Crystal record: Na2ZnPH (P21/m)

The starting structure is a calculated one from the Alexandria database (agm005001969).

Method
We optimised the atoms and lattice with plane-wave HSE06 in our DFT code, keeping the symmetry. For comparison we relaxed it with r2SCAN (our DFT code) and the machine-learned potential PET-MAD-S 1.6.

Computing times, on virtual CPUs of a shared Intel Xeon server
Method | k-points | One run
HSE06 (our DFT code) | 5×7×4 | 2 min on 2 CPUs
HSE06 (VASP) | 3×4×2 | not given
r2SCAN (our DFT code) | 5×7×4 | 68 s on 1 CPU
r2SCAN+D3(BJ)-ATM (our DFT code) | 5×7×4 | 42 s on 1 CPU
HSE12 (VASP) | 3×4×2 | not given
PET-MAD-S 1.6 | n/a | under 1 s on 1 CPU
One run is the wall time to compute the 10-atom cell from scratch, at fixed geometry with those k-points, plus any analysis of its bands, orbitals and charges, which differs between methods. Semilocal runs correct the energies, forces and stresses of HSE06 (VASP) and HSE12 (VASP) for a coarse k-mesh, and a single run's time leaves them out.

The formation energy's elemental references include orthorhombic P.

Structure
{"space_group": "P21/m (No. 11)", "abc_angstrom": [6.288, 4.023, 7.132], "angles": [90, 107.69, 90], "sites": [["H", "2e", 0.1577, 0.25, 0.1698], ["Na", "2e", 0.1086, 0.75, 0.3772], ["Na", "2e", 0.7353, 0.25, 0.0462], ["P", "2e", 0.3631, 0.25, 0.6777], ["Zn", "2e", 0.4278, 0.25, 0.3332]]}

Zn has 1 H at 1.74 and 3 P at 2.42 to 2.61 Å.

Properties
Band gap (eV): HSE06 gives 2.21, r2SCAN gives 1.86
Formation energy (eV/atom): HSE06 gives −0.375, r2SCAN gives −0.428, PET-MAD-S 1.6 gives −0.434
Volume per atom (Å³): HSE06 gives 17.19, r2SCAN gives 16.95, PET-MAD-S 1.6 gives 16.92
Bulk modulus (GPa): PET-MAD-S 1.6 gives 35
Harmonic-mean electron mass (m_e): r2SCAN gives 0.554
Shear modulus (GPa): PET-MAD-S 1.6 gives 24

In HSE06 the gap is indirect; the valence edge is mainly P p. Local-orbital LDA in the program CP2K disagrees on the band gap, giving 1.29 eV.

Stability
At 0 K, PBEsol in our DFT code finds no imaginary vibration at the zone centre.